Relaxed structures: Pb2HfTiO6

In Pb2HfTiO6, every Hf atom was replaced by Zr or Sn. Each began in the structure of Pb2HfTiO6, and the atoms and the lattice relaxed within its symmetry.

Pb2HfTiO6 (P4/mmm), unstable to distortion according to a learned potential, relaxed in rSCAN (VASP):
{"group": "P4/mmm", "cell": {"a": 4.033, "c": 7.992}, "sites": [["Hf", "1d", 0.5, 0.5, 0.5], ["O", "2e", 0, 0.5, 0.5], ["O", "2f", 0, 0.5, 0], ["O", "2h", 0.5, 0.5, 0.2397], ["Pb", "2g", 0, 0, 0.2379], ["Ti", "1c", 0.5, 0.5, 0]]}

Pb2ZrTiO6 (P4/mmm), unstable to distortion according to a learned potential, relaxed in rSCAN (VASP):
{"group": "P4/mmm", "cell": {"a": 4.056, "c": 8.037}, "sites": [["O", "2e", 0, 0.5, 0.5], ["O", "2f", 0, 0.5, 0], ["O", "2h", 0.5, 0.5, 0.2372], ["Pb", "2g", 0, 0, 0.2354], ["Ti", "1c", 0.5, 0.5, 0], ["Zr", "1d", 0.5, 0.5, 0.5]]}

Pb2SnTiO6 (P4/mmm), unstable to distortion according to a learned potential, relaxed in rSCAN (VASP):
{"group": "P4/mmm", "cell": {"a": 4.002, "c": 7.965}, "sites": [["O", "2e", 0, 0.5, 0.5], ["O", "2f", 0, 0.5, 0], ["O", "2h", 0.5, 0.5, 0.2414], ["Pb", "2g", 0, 0, 0.2405], ["Sn", "1d", 0.5, 0.5, 0.5], ["Ti", "1c", 0.5, 0.5, 0]]}
